Relaxed structures: TiRu2Pt

In TiRu2Pt, every Ru atom was replaced by Al, Ni, Cu or Ag. Each began in the structure of TiRu2Pt, and the atoms and the lattice relaxed within its symmetry.

TiRu2Pt (P4/mmm), relaxed in PBEsol (VASP):
{"group": "P4/mmm", "cell": {"a": 3.813, "c": 3.861}, "sites": [["Pt", "1c", 0.5, 0.5, 0], ["Ru", "2e", 0, 0.5, 0.5], ["Ti", "1a", 0, 0, 0]]}

TiAl2Pt (P4/mmm), relaxed in PBEsol (VASP):
{"group": "P4/mmm", "cell": {"a": 3.974, "c": 3.762}, "sites": [["Al", "2e", 0, 0.5, 0.5], ["Pt", "1c", 0.5, 0.5, 0], ["Ti", "1a", 0, 0, 0]]}

TiNi2Pt (P4/mmm), relaxed in PBEsol (VASP):
{"group": "P4/mmm", "cell": {"a": 3.691, "c": 3.672}, "sites": [["Ni", "2e", 0, 0.5, 0.5], ["Pt", "1c", 0.5, 0.5, 0], ["Ti", "1a", 0, 0, 0]]}

TiCu2Pt (P4/mmm), spin-polarized, relaxed in PBEsol (VASP):
{"group": "P4/mmm", "cell": {"a": 3.687, "c": 3.956}, "sites": [["Cu", "2e", 0, 0.5, 0.5], ["Pt", "1c", 0.5, 0.5, 0], ["Ti", "1a", 0, 0, 0]]}

TiCu2Pt (P4/mmm), held on the lattice of TiRu2Pt, spin-polarized, relaxed in PBEsol (VASP):
{"group": "P4/mmm", "cell": {"a": 3.813, "c": 3.861}, "sites": [["Cu", "2e", 0, 0.5, 0.5], ["Pt", "1c", 0.5, 0.5, 0], ["Ti", "1a", 0, 0, 0]]}
